Relaxed structures: MnFe2

Biaxial strain was applied to MnFe2 in the (0001) plane. Positive strain is tensile. Indices refer to the conventional cell of the ordered crystal (P-3m1). On the cubic axes of the simpler crystal in which Mn and Fe aren't told apart, (0001) is of the type {111}. The atoms and the rest of the lattice relaxed, so that the only stress is the imposed one.

MnFe2 (P-3m1), relaxed in LDA (VASP):
{"group": "P-3m1", "cell": {"a": 2.401, "c": 5.877}, "sites": [["Fe", "2d", "1/3", "2/3", 0.3326], ["Mn", "1a", 0, 0, 0]]}

MnFe2 (P-3m1), relaxed in r2SCAN (VASP):
{"group": "P-3m1", "cell": {"a": 2.427, "c": 5.942}, "sites": [["Fe", "2d", "1/3", "2/3", 0.3325], ["Mn", "1a", 0, 0, 0]]}

MnFe2 (P-3m1), -1.5% biaxial strain in the (0001) plane, relaxed in LDA (VASP):
{"group": "P-3m1", "cell": {"a": 2.365, "c": 5.923}, "sites": [["Fe", "2d", "1/3", "2/3", 0.3331], ["Mn", "1a", 0, 0, 0]]}

MnFe2 (P-3m1), -1.5% biaxial strain in the (0001) plane, relaxed in r2SCAN (VASP):
{"group": "P-3m1", "cell": {"a": 2.391, "c": 5.986}, "sites": [["Fe", "2d", "1/3", "2/3", 0.3329], ["Mn", "1a", 0, 0, 0]]}

MnFe2 (P-3m1), -1.5% biaxial strain in the (0001) plane, relaxed in PBE (SIESTA):
{"group": "P-3m1", "cell": {"a": 2.421, "c": 6.048}, "sites": [["Fe", "2d", "1/3", "2/3", 0.3319], ["Mn", "1a", 0, 0, 0]]}

MnFe2 (P-3m1), -3% biaxial strain in the (0001) plane, relaxed in LDA (VASP):
{"group": "P-3m1", "cell": {"a": 2.329, "c": 5.973}, "sites": [["Fe", "2d", "1/3", "2/3", 0.3335], ["Mn", "1a", 0, 0, 0]]}

MnFe2 (P-3m1), -3% biaxial strain in the (0001) plane, relaxed in r2SCAN (VASP):
{"group": "P-3m1", "cell": {"a": 2.354, "c": 6.033}, "sites": [["Fe", "2d", "1/3", "2/3", 0.3334], ["Mn", "1a", 0, 0, 0]]}

MnFe2 (P-3m1), -3% biaxial strain in the (0001) plane, relaxed in PBE (SIESTA):
{"group": "P-3m1", "cell": {"a": 2.384, "c": 6.099}, "sites": [["Fe", "2d", "1/3", "2/3", 0.334], ["Mn", "1a", 0, 0, 0]]}

MnFe2 (P-3m1), -4.5% biaxial strain in the (0001) plane, relaxed in LDA (VASP):
{"group": "P-3m1", "cell": {"a": 2.293, "c": 6.026}, "sites": [["Fe", "2d", "1/3", "2/3", 0.3339], ["Mn", "1a", 0, 0, 0]]}

MnFe2 (P-3m1), -4.5% biaxial strain in the (0001) plane, relaxed in r2SCAN (VASP):
{"group": "P-3m1", "cell": {"a": 2.318, "c": 6.085}, "sites": [["Fe", "2d", "1/3", "2/3", 0.3339], ["Mn", "1a", 0, 0, 0]]}

MnFe2 (P-3m1), -4.5% biaxial strain in the (0001) plane, other dimensions held, relaxed in LDA (VASP):
{"group": "P-3m1", "cell": {"a": 2.293, "c": 5.877}, "sites": [["Fe", "2d", "1/3", "2/3", 0.3337], ["Mn", "1a", 0, 0, 0]]}

MnFe2 (P-3m1), -4.5% biaxial strain in the (0001) plane, other dimensions held, relaxed in r2SCAN (VASP):
{"group": "P-3m1", "cell": {"a": 2.318, "c": 5.943}, "sites": [["Fe", "2d", "1/3", "2/3", 0.3337], ["Mn", "1a", 0, 0, 0]]}

MnFe2 (P-3m1), -4.5% biaxial strain in the (0001) plane, other dimensions held, relaxed in PBE (SIESTA):
{"group": "P-3m1", "cell": {"a": 2.347, "c": 6.008}, "sites": [["Fe", "2d", "1/3", "2/3", 0.3337], ["Mn", "1a", 0, 0, 0]]}
